Triclinic AgAuSn4Bi6 from first principles

AgAuSn4Bi6 was built from AgSn2As3 (Cc) by replacing As by Bi, then replacing 50% of the Ag by Au in an ordered pattern.

Structure relaxed by r2SCAN in a DFT program. Relaxed separately: the hybrid HSE06, PBEsol and the machine-learned potential PET-MAD-S 1.6.

Computing times, on virtual CPUs of a shared Intel Xeon server
Method | k-points | One run
r2SCAN | 5×5×4 | 2.9 min on 4 CPUs
PBEsol | 5×5×4 | 4 min on 2 CPUs
r2SCAN+rVV10 | 5×5×4 | 2.8 min on 4 CPUs
HSE06 | 5×5×4 | 3.5 min on 16 CPUs
HISS | 5×5×4 | 3.8 min on 16 CPUs
PET-MAD-S 1.6 | n/a | under 1 s on 1 CPU
One run is the wall time to compute the 12-atom cell from scratch, at fixed geometry with those k-points, plus any analysis of its bands, orbitals and charges, which differs between methods.

HSE06 tends to make a metal's bands too wide and its moments too large, so a GGA is often nearer to measurement. The density of states is a broadened average over interpolated bands, and can be 20% or more from the value at the Fermi level itself.

The crystal is triclinic (P1). Its primitive cell in extended XYZ format, in Å:
12
Lattice="4.0742 -7.1435 -0.0295 4.0565 7.1332 0.0135 -2.696 0.0266 7.7257" pbc="T T T"
Bi 2.892 1.211 6.718
Bi 4.162 -1.164 2.804
Bi 3.912 3.613 2.802
Bi 2.528 -3.62 6.698
Bi -1.561 -1.021 6.641
Bi -0.2 1.088 2.845
Au 4.153 -5.952 0.108
Ag 2.713 5.881 3.906
Sn 2.665 -3.542 3.713
Sn 1.311 3.581 7.56
Sn 1.208 -1.092 7.572
Sn 2.577 1.149 3.747

At 0 K, r2SCAN finds no imaginary vibration at the zone centre. In r2SCAN it is unstable against its elements.

Property | r2SCAN | HSE06 | PBEsol | PET-MAD-S 1.6
Formation energy (eV/atom) | 0.124 | 0.109 | 0.152 | 0.130
Volume per atom (Å³) | 37.34 | 37.18 | 36.54 | 37.70
Bulk modulus (GPa) | n/a | n/a | n/a | 37
Density of states within 0.4 eV of E_F (states/eV per atom) | 0.21 | 0.15 | 0.25 | n/a

It has no band gap in r2SCAN. It has none in HSE06 or HISS either.